Relaxed structures: Ru2RhCoAl4

One point defect at a time was put into Ru2RhCoAl4: Co vacancy; Al-on-Rh antisite. The perfect cell has 32 atoms. Its lattice was held, and the atoms relaxed.

Ru2RhCoAl4 (R-3m), relaxed in r2SCAN (VASP):
{"group": "R-3m", "cell": {"a": 4.162, "c": 20.418}, "sites": [["Al", "6c", 0, 0, 0.1231], ["Al", "6c", 0, 0, 0.3734], ["Co", "3a", 0, 0, 0], ["Rh", "3b", 0, 0, 0.5], ["Ru", "6c", 0, 0, 0.2511]]}

Ru2RhCoAl4 (R-3m), relaxed in PBEsol (VASP):
{"group": "R-3m", "cell": {"a": 4.156, "c": 20.379}, "sites": [["Al", "6c", 0, 0, 0.1231], ["Al", "6c", 0, 0, 0.3734], ["Co", "3a", 0, 0, 0], ["Rh", "3b", 0, 0, 0.5], ["Ru", "6c", 0, 0, 0.2509]]}

Ru2RhCoAl4 (R-3m), relaxed in SG4 (VASP):
{"group": "R-3m", "cell": {"a": 4.156, "c": 20.379}, "sites": [["Al", "6c", 0, 0, 0.1231], ["Al", "6c", 0, 0, 0.3734], ["Co", "3a", 0, 0, 0], ["Rh", "3b", 0, 0, 0.5], ["Ru", "6c", 0, 0, 0.2509]]}

A neutral Co vacancy in Ru2RhCoAl4 (R-3m), 32-atom cell, relaxed in r2SCAN (VASP):
{"group": "R-3m", "cell": {"a": 8.324, "c": 20.418}, "sites": [["Al", "6c", 0, 0, 0.1239], ["Al", "6c", 0, 0, 0.3728], ["Al", "18h", 0.0012, 0.5006, 0.8772], ["Al", "18h", 0.0033, 0.5016, 0.3737], ["Co", "9e", 0, 0.5, 0], ["Rh", "3b", 0, 0, 0.5], ["Rh", "9d", 0, 0.5, 0.5], ["Ru", "6c", 0, 0, 0.2509], ["Ru", "18h", 0.0008, 0.5004, 0.251]]}

A neutral Co vacancy in Ru2RhCoAl4 (R-3m), 32-atom cell, relaxed in PBEsol (VASP):
{"group": "R-3m", "cell": {"a": 8.312, "c": 20.379}, "sites": [["Al", "6c", 0, 0, 0.1231], ["Al", "6c", 0, 0, 0.3728], ["Al", "18h", 0.0014, 0.5007, 0.8771], ["Al", "18h", 0.0017, 0.5008, 0.3735], ["Co", "9e", 0, 0.5, 0], ["Rh", "3b", 0, 0, 0.5], ["Rh", "9d", 0, 0.5, 0.5], ["Ru", "6c", 0, 0, 0.2507], ["Ru", "18h", 0.0012, 0.5006, 0.2507]]}

A neutral Co vacancy in Ru2RhCoAl4 (R-3m), 32-atom cell, relaxed in SG4 (VASP):
{"group": "R-3m", "cell": {"a": 8.313, "c": 20.379}, "sites": [["Al", "6c", 0, 0, 0.123], ["Al", "6c", 0, 0, 0.3728], ["Al", "18h", 0.0013, 0.5006, 0.3735], ["Al", "18h", 0.0015, 0.5008, 0.8771], ["Co", "9e", 0, 0.5, 0], ["Rh", "3b", 0, 0, 0.5], ["Rh", "9d", 0, 0.5, 0.5], ["Ru", "6c", 0, 0, 0.2507], ["Ru", "18h", 0.0015, 0.5007, 0.2506]]}

A neutral Al-on-Rh antisite in Ru2RhCoAl4 (R-3m), 32-atom cell, relaxed in r2SCAN (VASP):
{"group": "R-3m", "cell": {"a": 8.324, "c": 20.418}, "sites": [["Al", "3a", 0, 0, 0], ["Al", "6c", 0, 0, 0.1305], ["Al", "6c", 0, 0, 0.3775], ["Al", "18h", 0.0015, 0.5007, 0.127], ["Al", "18h", 0.0112, 0.5056, 0.3787], ["Co", "3b", 0, 0, 0.5], ["Co", "9d", 0, 0.5, 0.5], ["Rh", "9e", 0, 0.5, 0], ["Ru", "6c", 0, 0, 0.249], ["Ru", "18h", 0.0079, 0.504, 0.7489]]}

A neutral Al-on-Rh antisite in Ru2RhCoAl4 (R-3m), 32-atom cell, relaxed in PBEsol (VASP):
{"group": "R-3m", "cell": {"a": 8.312, "c": 20.379}, "sites": [["Al", "3a", 0, 0, 0], ["Al", "6c", 0, 0, 0.1306], ["Al", "6c", 0, 0, 0.3775], ["Al", "18h", 0.0015, 0.5008, 0.1271], ["Al", "18h", 0.0113, 0.5056, 0.3787], ["Co", "3b", 0, 0, 0.5], ["Co", "9d", 0, 0.5, 0.5], ["Rh", "9e", 0, 0.5, 0], ["Ru", "6c", 0, 0, 0.2492], ["Ru", "18h", 0.008, 0.504, 0.7487]]}

A neutral Al-on-Rh antisite in Ru2RhCoAl4 (R-3m), 32-atom cell, relaxed in SG4 (VASP):
{"group": "R-3m", "cell": {"a": 8.313, "c": 20.379}, "sites": [["Al", "3a", 0, 0, 0], ["Al", "6c", 0, 0, 0.1305], ["Al", "6c", 0, 0, 0.3775], ["Al", "18h", 0.0015, 0.5007, 0.127], ["Al", "18h", 0.0111, 0.5056, 0.3787], ["Co", "3b", 0, 0, 0.5], ["Co", "9d", 0, 0.5, 0.5], ["Rh", "9e", 0, 0.5, 0], ["Ru", "6c", 0, 0, 0.2493], ["Ru", "18h", 0.0077, 0.5039, 0.7487]]}
